Relaxed structures: InAlO3

The Al and In atoms of InAlO3 were arranged in different patterns on the sites that they share. All patterns used one cell of 20 atoms with 8 of these sites, and the atoms and the lattice relaxed.

InAlO3 (R32), R32 order with 75% unlike pairs, relaxed in PBE:
{"group": "R32", "cell": {"a": 5.238, "c": 13.762}, "sites": [["Al", "6c", 0, 0, 0.397], ["In", "6c", 0, 0, 0.1075], ["O", "9d", 0, 0.3386, 0], ["O", "9e", 0, 0.7299, 0.5]]}

InAlO3 (R3), relaxed in PBE:
{"group": "R3", "cell": {"a": 5.216, "c": 27.54}, "sites": [["Al", "3a", 0, 0, 0.1986], ["Al", "3a", 0, 0, 0.3021], ["Al", "3a", 0, 0, 0.4475], ["Al", "3a", 0, 0, 0.6984], ["In", "3a", 0, 0, 0.0586], ["In", "3a", 0, 0, 0.5558], ["In", "3a", 0, 0, 0.807], ["In", "3a", 0, 0, 0.9503], ["O", "9b", 0.0081, 0.6698, 0.3329], ["O", "9b", 0.06, 0.3479, 0.415], ["O", "9b", 0.0606, 0.7175, 0.1639], ["O", "9b", 0.0689, 0.3884, 0.9155]]}

InAlO3 (R32), R32 order with 88% unlike pairs, relaxed in PBE:
{"group": "R32", "cell": {"a": 5.217, "c": 27.82}, "sites": [["Al", "6c", 0, 0, 0.3042], ["Al", "6c", 0, 0, 0.4481], ["In", "6c", 0, 0, 0.0543], ["In", "6c", 0, 0, 0.1969], ["O", "9d", 0, 0.3339, 0], ["O", "9e", 0, 0.2706, 0.5], ["O", "18f", 0.0107, 0.6261, 0.9182]]}

InAlO3 (R32), R32 order with 12% unlike pairs, relaxed in PBE:
{"group": "R32", "cell": {"a": 5.17, "c": 28.405}, "sites": [["Al", "6c", 0, 0, 0.1965], ["Al", "6c", 0, 0, 0.4538], ["In", "6c", 0, 0, 0.0596], ["In", "6c", 0, 0, 0.3001], ["O", "9d", 0, 0.7088, 0], ["O", "9e", 0, 0.6926, 0.5], ["O", "18f", 0.0171, 0.3848, 0.9085]]}
